Cr3Co4CuO12 (Im-3)

The starting structure is that of AgCu3V4O12 (Im-3), with Cu replaced by Cr, Ag replaced by Cu, and V replaced by Co.

VASP relaxed the atoms and the lattice in PBE+U, with PBE PAW potentials (O, Cr_pv, Co, Cu), a 520 eV cutoff, Gaussian smearing of 0.05 eV, U = 3.7 eV on Cr d, U = 3.32 eV on Co d and 5×5×5 k-points along the computed cell's own vectors. r2SCAN was run once at that geometry, with no U, from the same starting spins. Its potential for Cr has the 3p shell in the core. The spins are collinear and spin–orbit coupling is left out, so no moment has an orbital part. An atom's moment is the part within a sphere round it, so the atoms' moments needn't add up to the cell's. In a test, such moments on V to Ni lay typically 0.2 to 0.4 μB from measured ordered moments. In a test, a search of spin orders like the one below ended with antiparallel spins for three in four known antiferromagnets, and with parallel ones for seven in eight ferromagnets.

Computing times, on virtual CPUs of a shared Intel Xeon server
Method | k-points | Work | Runs | Total CPU time
PBE+U (VASP) | 5×5×5 | 1 cell of 20 atoms, relaxed | 13 | 23 h
r2SCAN (VASP) | 5×5×5 | 1 cell of 20 atoms, fixed geometry | 1 | 28 min
A total includes any relaxation, mostly from another method's geometry, and further runs for band edges, spin states, other properties or references, whose cells and meshes can differ.

A machine-learned potential finds that the relaxed structure, once disturbed, distorts and gains about 118 meV per atom or more. In a metal, r2SCAN tends to overstate moments. The PBE+U formation energy is against the pure elements, each relaxed by the same method but with no U on Cr or Co. It includes the fitted corrections of Wang et al. (2021) that the Materials Project uses: −0.687 eV for each O, −1.999 eV for each Cr and −1.638 eV for each Co. In a test on known compounds, such values lay typically 0.05 eV per atom from measured enthalpies, and over 0.18 in one case of ten. It doesn't show whether the crystal is stable against other compounds.

Property | Method and value
Net spin moment of the 20-atom cell | PBE+U gives 7.00 μB, r2SCAN gives 7.00 μB
Formation energy | PBE+U gives −1.345 eV/atom
Volume | PBE+U gives 9.33 Å³ per atom

In PBE+U the state given has antiparallel spins that don't cancel, and no gap or one of under 0.1 eV. Its spins started with sizes of 4 μB on Cr, 0.6 μB on Co and 1 μB on Cu. The crystal was first relaxed from a start with parallel spins, and two other patterns of signs were then tried at that geometry. The first state is the one given. The nearest other had antiparallel spins that don't cancel, with a net moment of 1.25 μB for this cell, and lay 41 meV per atom of Cr or Cu above it. An order that wasn't tried may lie lower. The same was done from high starting moments on Co, which ended 4 meV per atom higher, with up to 1.8 μB on Co. The relaxation kept the symmetry of the atoms and their starting spins. Any distortions of under 0.02 Å were then averaged out.

The crystal is cubic (Im-3). Its 20-atom cell in JSON:
{"lattice_angstrom": [[-3.5993, 3.5993, 3.5993], [3.5993, -3.5993, 3.5993], [3.5993, 3.5993, -3.5993]], "species": ["O", "O", "O", "O", "O", "O", "O", "O", "O", "O", "O", "O", "Cr", "Cr", "Cr", "Co", "Co", "Co", "Co", "Cu"], "fractional": [[0.1908, 0.3083, 0.4991], [0.8092, 0.6917, 0.5009], [0.8092, 0.3083, 0.1176], [0.1908, 0.6917, 0.8824], [0.4991, 0.1908, 0.3083], [0.5009, 0.8092, 0.6917], [0.1176, 0.8092, 0.3083], [0.8824, 0.1908, 0.6917], [0.3083, 0.4991, 0.1908], [0.6917, 0.5009, 0.8092], [0.3083, 0.1176, 0.8092], [0.6917, 0.8824, 0.1908], [0.0, 0.5, 0.5], [0.5, 0.0, 0.5], [0.5, 0.5, 0.0], [0.5, 0.5, 0.5], [0.0, 0.0, 0.5], [0.5, 0.0, 0.0], [0.0, 0.5, 0.0], [0.0, 0.0, 0.0]]}

Spin moments in μB, in the same order of atoms:
PBE+U: −0.13 −0.13 −0.13 −0.13 −0.13 −0.13 −0.13 −0.13 −0.13 −0.13 −0.13 −0.13 3.00 3.00 3.00 −0.04 −0.04 −0.04 −0.04 −0.37
r2SCAN: −0.11 −0.11 −0.11 −0.11 −0.11 −0.11 −0.11 −0.11 −0.11 −0.11 −0.11 −0.11 2.90 2.90 2.90 −0.06 −0.06 −0.06 −0.06 −0.29